Relaxed structures: PtSi

One point defect at a time was put into PtSi: Si vacancy; Pt vacancy; Si interstitial. The perfect cell has 32 atoms. Its lattice was held, and the atoms relaxed.

A neutral Si vacancy in PtSi (Pnma), 32-atom cell, relaxed in r2SCAN:
31
Lattice="-5.6173 0 -5.9431 5.6173 0 -5.9431 5.6173 -7.2254 0" pbc="T T T"
Pt 0.043 -0.895 -10.744
Pt 2.862 -4.485 -10.096
Si 6.65 -6.322 -9.402
Si 1.021 -2.701 -9.41
Si 4.573 -4.552 -8.396
Si -1.044 -0.867 -8.396
Pt 2.731 -6.322 -7.82
Pt 8.422 -6.322 -7.749
Pt 2.756 -2.751 -7.716
Pt 5.572 -6.322 -7.157
Pt -0.05 -2.685 -7.127
Pt 5.568 -2.734 -7.127
Si 1.916 -4.615 -6.363
Si 7.408 -4.519 -6.437
Si 1.79 -0.9 -6.437
Si -3.701 -0.804 -6.363
Si 9.443 -6.322 -5.459
Si 3.817 -2.778 -5.439
Si -1.8 -2.641 -5.439
Pt 0.043 -4.524 -4.801
Pt 5.643 -4.468 -4.784
Pt 0.025 -0.951 -4.784
Pt 2.862 -0.934 -4.153
Pt 2.78 -4.482 -4.072
Pt -2.837 -0.937 -4.072
Si 6.582 -6.322 -3.527
Si 1.021 -2.718 -3.466
Si 4.622 -4.519 -2.523
Si -0.996 -0.9 -2.523
Pt 2.756 -2.668 -1.773
Pt 5.594 -6.322 -1.178

A neutral Pt vacancy in PtSi (Pnma), 32-atom cell, relaxed in r2SCAN:
31
Lattice="-5.6173 0 -5.9431 5.6173 0 -5.9431 5.6173 -7.2254 0" pbc="T T T"
Pt 0.033 -0.901 -10.742
Pt 2.839 -4.471 -9.967
Si 6.724 -6.322 -9.376
Si 1.003 -2.704 -9.411
Si 4.645 -4.507 -8.437
Si -0.973 -0.912 -8.437
Pt 2.777 -6.322 -7.712
Pt 2.736 -2.496 -7.721
Pt 5.669 -6.322 -7.155
Pt -0.064 -2.742 -7.124
Pt 5.553 -2.677 -7.124
Si 1.817 -4.447 -6.455
Si -3.8 -0.972 -6.455
Si 7.479 -4.752 -6.428
Si 1.861 -0.667 -6.428
Si 9.266 -6.322 -5.621
Si 3.836 -6.322 -5.482
Si -1.812 -2.71 -5.43
Si 3.805 -2.709 -5.43
Pt 0.033 -4.518 -4.799
Pt 5.667 -4.523 -4.806
Pt 0.05 -0.896 -4.806
Pt 2.846 -4.602 -4.133
Pt -2.771 -0.817 -4.133
Pt 2.839 -0.948 -4.024
Si 1.003 -2.715 -3.468
Si 6.629 -6.322 -3.427
Si 4.574 -4.546 -2.459
Si -1.043 -0.873 -2.459
Pt 2.736 -2.923 -1.778
Pt 5.503 -6.322 -1.179

A neutral Si interstitial in PtSi (Pnma), 32-atom cell, relaxed in r2SCAN:
33
Lattice="-5.6173 0 -5.9431 5.6173 0 -5.9431 5.6173 -7.2254 0" pbc="T T T"
Pt 0.002 -0.863 -10.752
Pt 2.838 -4.551 -10.037
Si 6.638 -6.35 -9.401
Si 0.765 -2.71 -9.413
Si 4.434 -2.71 -9.198
Si 4.716 -4.858 -8.381
Si -0.997 -0.918 -8.433
Pt 2.826 -6.354 -7.782
Pt 8.443 -6.291 -7.782
Pt 2.466 -2.71 -7.794
Pt 5.611 -2.71 -7.062
Pt 5.671 -6.466 -7.01
Pt -0.21 -2.71 -7.031
Si 1.863 -4.546 -6.434
Si 7.401 -4.518 -6.418
Si -3.834 -0.901 -6.418
Si 1.863 -0.873 -6.434
Si 3.758 -2.71 -5.573
Si 3.81 -6.354 -5.468
Si 9.427 -6.291 -5.468
Si -2.025 -2.71 -5.545
Pt 5.619 -4.556 -4.809
Pt 0.097 -4.532 -4.787
Pt 0.097 -0.887 -4.787
Pt 2.874 -4.525 -4.143
Pt -2.78 -0.868 -4.094
Pt 2.874 -0.894 -4.143
Si 1.232 -2.71 -3.65
Si 6.638 -6.294 -3.458
Si 4.62 -4.501 -2.49
Si -0.901 -0.561 -2.438
Pt 2.721 -2.71 -1.863
Pt 5.671 -6.178 -1.067
